Relaxed structures: W3GeSi5

In W3GeSi5, one Si atom in 15 (next to 1 Ge, 4 Si and 5 W) was replaced by As, In or Bi. All runs used one cell of 27 atoms, in which the atoms and the lattice relaxed.

As substituting for Si (next to 1 Ge, 4 Si and 5 W) in W3GeSi5 (Fmm2), 1 in 15, relaxed in r2SCAN:
27
Lattice="0 -0.0013 -7.8888 0 6.875 -3.9432 6.8755 0.0007 3.9444" pbc="T T T"
W 0 6.871 -9.198
Ge 0 0.048 -7.902
Si 0 4.587 -7.851
Si 2.297 0.005 -6.553
Si 0 2.324 -6.551
Si 4.576 2.314 -6.552
Si 2.289 4.552 -6.551
Si 0 6.873 -6.55
W 2.291 2.306 -5.267
W 0 4.568 -5.284
W 4.585 4.565 -5.275
W 4.584 -0.001 -5.246
Si 0 2.238 -3.984
Si 4.582 2.286 -3.965
Si 2.343 4.586 -3.983
Ge 2.293 0 -3.938
Si 4.579 0.005 -2.608
Si 2.299 2.314 -2.608
As 0 4.559 -2.619
Si 4.587 4.552 -2.607
W 2.292 -0.001 -1.301
W 0 2.314 -1.333
W 4.584 2.307 -1.323
W 2.291 4.566 -1.33
Ge 4.583 0.001 0.006
Si 2.294 2.287 -0.02
Si 4.532 4.587 -0.039

As substituting for Si (next to 1 Ge, 4 Si and 5 W) in W3GeSi5 (Fmm2), 1 in 15, relaxed in PBEsol:
27
Lattice="0 -0.0011 -7.9074 0 6.848 -3.9527 6.8485 0.0006 3.9537" pbc="T T T"
W 0 6.845 -9.22
Ge 0 0.046 -7.916
Si 0 4.569 -7.871
Si 2.287 0.003 -6.571
Si 0 2.312 -6.571
Si 4.56 2.304 -6.573
Si 2.281 4.536 -6.571
Si 0 6.847 -6.568
W 4.565 0 -5.257
W 2.283 2.297 -5.279
W 4.567 4.548 -5.287
W 0 4.55 -5.298
Si 0 2.232 -3.988
Si 4.564 2.277 -3.969
Si 2.331 4.569 -3.987
Ge 2.284 0 -3.944
Si 4.562 0.004 -2.618
Si 2.289 2.305 -2.619
As 0 4.542 -2.631
Si 4.568 4.536 -2.617
W 2.284 0 -1.303
W 0 2.305 -1.336
W 4.565 2.297 -1.325
W 2.282 4.548 -1.334
Ge 4.565 0 0.01
Si 2.285 2.277 -0.015
Si 4.517 4.569 -0.034

In substituting for Si (next to 1 Ge, 4 Si and 5 W) in W3GeSi5 (Fmm2), 1 in 15, relaxed in r2SCAN:
27
Lattice="0 0.0014 -7.9618 0 6.898 -3.9821 6.8953 -0.0007 3.9809" pbc="T T T"
Si 2.288 6.886 -10.584
W 0 2.248 -9.256
Ge 0 0.045 -7.975
Si 0 4.604 -7.982
Si 0 2.333 -6.624
Si 4.61 2.342 -6.601
Si 2.294 4.565 -6.624
Si 0 6.895 -6.621
Si 4.607 6.885 -6.603
W 0 4.591 -5.427
W 4.588 0.008 -5.297
W 0 0.068 -5.264
W 2.304 2.308 -5.319
W 4.53 4.584 -5.277
Ge 2.305 0.008 -3.963
Si 0 2.249 -4.029
Si 4.586 2.285 -3.99
Si 2.347 4.605 -4.03
In 0 4.582 -2.703
Si 2.285 2.341 -2.62
Si 4.601 4.564 -2.643
W 2.307 0.007 -1.316
W 4.592 2.307 -1.338
W 2.365 4.583 -1.296
Ge 4.591 0.007 0.018
Si 2.309 2.284 -0.009
Si 4.548 4.604 -0.049

In substituting for Si (next to 1 Ge, 4 Si and 5 W) in W3GeSi5 (Fmm2), 1 in 15, relaxed in PBEsol:
27
Lattice="0 0.0013 -7.9666 0 6.8742 -3.9845 6.8717 -0.0007 3.9833" pbc="T T T"
Si 2.281 6.863 -10.593
W 0 2.24 -9.263
Ge 0 0.042 -7.977
Si 0 4.589 -7.988
Si 0 2.323 -6.632
Si 4.593 2.331 -6.609
Si 2.287 4.551 -6.632
Si 0 6.872 -6.628
Si 4.59 6.863 -6.609
W 0 4.575 -5.429
W 4.573 0.007 -5.3
W 0 0.068 -5.268
W 2.295 2.3 -5.322
W 4.515 4.568 -5.282
Ge 2.296 0.007 -3.964
Si 0 2.245 -4.026
Si 4.571 2.277 -3.989
Si 2.336 4.589 -4.027
In 0 4.568 -2.703
Si 2.279 2.33 -2.626
Si 4.585 4.551 -2.648
W 2.298 0.006 -1.317
W 4.576 2.299 -1.339
W 2.357 4.567 -1.298
Ge 4.575 0.007 0.019
Si 2.301 2.277 -0.006
Si 4.536 4.588 -0.043

Bi substituting for Si (next to 1 Ge, 4 Si and 5 W) in W3GeSi5 (Fmm2), 1 in 15, relaxed in r2SCAN:
27
Lattice="0 0.0013 -7.9723 0 6.9413 -3.9873 6.9374 -0.0007 3.9862" pbc="T T T"
Ge 0 0.11 -8.003
Si 4.515 4.633 -8.038
Si 0 4.633 -7.933
Si 2.324 0.013 -6.605
Si 4.613 2.333 -6.602
Si 0 2.352 -6.624
Si 2.306 4.592 -6.625
Si 0 6.936 -6.623
W 0 4.619 -5.443
W 4.62 0.003 -5.295
W 0 0.053 -5.28
W 2.312 2.328 -5.317
W 4.57 4.607 -5.296
Si 0 2.204 -4.052
Si 2.422 4.633 -4.052
Ge 2.319 0.006 -3.973
Si 4.614 2.301 -4.001
Bi 0 4.614 -2.715
Si 4.614 0.012 -2.618
Si 2.324 2.332 -2.616
Si 4.631 4.591 -2.639
W 2.317 0.003 -1.309
W 0 2.279 -1.31
W 4.625 2.327 -1.331
W 2.368 4.606 -1.31
Ge 4.619 0.006 0.013
Si 2.324 2.3 -0.015

Bi substituting for Si (next to 1 Ge, 4 Si and 5 W) in W3GeSi5 (Fmm2), 1 in 15, relaxed in PBEsol:
27
Lattice="0 0.0017 -7.993 0 6.9122 -3.998 6.9079 -0.0008 3.9965" pbc="T T T"
Si 4.498 4.614 -8.053
Ge 0 0.107 -8.02
Si 0 4.614 -7.954
Si 2.313 0.012 -6.626
Si 0 2.341 -6.646
Si 4.595 2.323 -6.626
Si 2.296 4.575 -6.647
Si 0 6.908 -6.644
W 0 4.599 -5.456
W 4.6 0.004 -5.307
W 0 0.054 -5.294
W 2.303 2.318 -5.331
W 4.55 4.587 -5.311
Si 0 2.198 -4.056
Si 2.41 4.613 -4.057
Ge 2.309 0.006 -3.979
Si 4.594 2.291 -4.006
Bi 0 4.595 -2.724
Si 4.612 4.574 -2.651
Si 4.595 0.011 -2.63
Si 2.313 2.322 -2.63
W 2.308 0.003 -1.311
W 0 2.269 -1.314
W 4.605 2.317 -1.334
W 2.358 4.586 -1.314
Ge 4.599 0.005 0.018
Si 2.314 2.29 -0.009
